Crystal record: Li2CdGeS3Se (Cm)

This crystal was derived from Cu2CdGeS3Se (Cm) by replacing Cu by Li.

Method
Our DFT code relaxed the cell in HSE06, with our DFT code's soft PAW datasets, plane waves to 420 eV, Gaussian smearing of 0.02 eV, and energies, forces and stresses corrected to twice the k-points along each axis by r2SCAN's change. A copy was also relaxed with r2SCAN (our DFT code) and the machine-learned potential PET-OMat-S.

Computing times, on virtual CPUs of a shared AMD EPYC server
Method | k-points | One run
HSE06 (our DFT code) | 3×3×3 | 78 s on 1 CPU
r2SCAN (our DFT code) | 6×6×5 | 1.7 min on 1 CPU
SCAN+rVV10 (VASP) | 6×6×5 | not given
SCAN (GPAW) | 6×6×5 | not given
HSEsol (our DFT code) | 3×3×3 | 67 s on 1 CPU
PET-OMat-S | n/a | under 1 s on 1 CPU
One run is the wall time to compute the 8-atom cell from scratch, at fixed geometry with those k-points, plus any analysis of its bands, orbitals and charges, which differs between methods. Semilocal runs correct the energies, forces and stresses of HSE06 (our DFT code) and HSEsol (our DFT code) for a coarse k-mesh, and a single run's time leaves them out.

The formation energy's elemental references include the S8 molecule. The HSE06 k-mesh is coarse, which can put its gap about 0.05 eV off.

Structure
The crystal is monoclinic (Cm). Its primitive cell in extended XYZ format, in Å:
8
Lattice="3.9823 -3.9424 -0.0038 3.9823 3.9424 -0.0038 -3.9228 0 5.6067" pbc="T T T"
S 4.197 0 4.071
S 1.991 2.182 1.342
S 1.991 -2.182 1.342
Li 0.062 -2.073 5.594
Li 0.062 2.073 5.594
Ge 5.953 0 2.708
Se -0.17 0 4.181
Cd 2.039 0 2.708

Stability
At 0 K, PBEsol in our DFT code finds no imaginary vibration at the zone centre.

Properties
Property | Method and value
Band gap (eV) | HSE06 gives 3.01, r2SCAN gives 2.38
Formation energy (eV/atom) | HSE06 gives −0.941, r2SCAN gives −0.981, PET-OMat-S gives −0.838
Volume per atom (Å³) | HSE06 gives 21.99, r2SCAN gives 21.94, PET-OMat-S gives 22.53
Bulk modulus (GPa) | HSE06 gives 42, r2SCAN gives 43, PET-OMat-S gives 38
Harmonic-mean electron mass (m_e) | HSE06 gives 0.244, r2SCAN gives 0.249
Shear modulus (GPa) | HSE06 gives 19, r2SCAN gives 19, PET-OMat-S gives 18